Relaxed structures: LaOCl

In LaOCl, every Cl atom was replaced by F or I. Each began in the structure of LaOCl, and the atoms and the lattice relaxed within its symmetry.

LaOCl (P4/nmm), relaxed in PBEsol+SOC (our DFT code):
{"group": "P4/nmm", "origin": 2, "cell": {"a": 4.072, "c": 6.844}, "sites": [["Cl", "2c", 0.25, 0.25, 0.3695], ["La", "2c", 0.25, 0.25, 0.8236], ["O", "2a", 0.25, 0.75, 0]]}

LaOCl (P4/nmm), relaxed in PBEsol (CP2K):
{"group": "P4/nmm", "origin": 2, "cell": {"a": 4.1, "c": 6.863}, "sites": [["Cl", "2c", 0.25, 0.25, 0.3705], ["La", "2c", 0.25, 0.25, 0.8232], ["O", "2a", 0.25, 0.75, 0]]}

LaOF (P4/nmm), unstable to distortion according to a learned potential, relaxed in PBEsol+SOC (our DFT code):
{"group": "P4/nmm", "origin": 2, "cell": {"a": 3.953, "c": 5.971}, "sites": [["F", "2c", 0.25, 0.25, 0.3864], ["La", "2c", 0.25, 0.25, 0.7916], ["O", "2a", 0.25, 0.75, 0]]}

LaOF (P4/nmm), unstable to distortion according to a learned potential, relaxed in r2SCAN (our DFT code):
{"group": "P4/nmm", "origin": 2, "cell": {"a": 3.982, "c": 6.025}, "sites": [["F", "2c", 0.25, 0.25, 0.3855], ["La", "2c", 0.25, 0.25, 0.7921], ["O", "2a", 0.25, 0.75, 0]]}

LaOF (P4/nmm), unstable to distortion according to a learned potential, relaxed in PBEsol (CP2K):
{"group": "P4/nmm", "origin": 2, "cell": {"a": 3.983, "c": 5.994}, "sites": [["F", "2c", 0.25, 0.25, 0.385], ["La", "2c", 0.25, 0.25, 0.7919], ["O", "2a", 0.25, 0.75, 0]]}

LaOI (P4/nmm), relaxed in PBEsol+SOC (our DFT code) (doubtful: it relaxed to a cell whose proportions differ from the given one's by over 8%):
{"group": "P4/nmm", "origin": 2, "cell": {"a": 4.111, "c": 9.243}, "sites": [["I", "2c", 0.25, 0.25, 0.3289], ["La", "2c", 0.25, 0.25, 0.872], ["O", "2a", 0.25, 0.75, 0]]}

LaOI (P4/nmm), relaxed in r2SCAN (our DFT code):
{"group": "P4/nmm", "origin": 2, "cell": {"a": 4.166, "c": 9.545}, "sites": [["I", "2c", 0.25, 0.25, 0.3229], ["La", "2c", 0.25, 0.25, 0.8758], ["O", "2a", 0.25, 0.75, 0]]}

LaOI (P4/nmm), relaxed in PBEsol (CP2K) (doubtful: it relaxed to a cell whose proportions differ from the given one's by over 8%):
{"group": "P4/nmm", "origin": 2, "cell": {"a": 4.141, "c": 9.215}, "sites": [["I", "2c", 0.25, 0.25, 0.3324], ["La", "2c", 0.25, 0.25, 0.8709], ["O", "2a", 0.25, 0.75, 0]]}
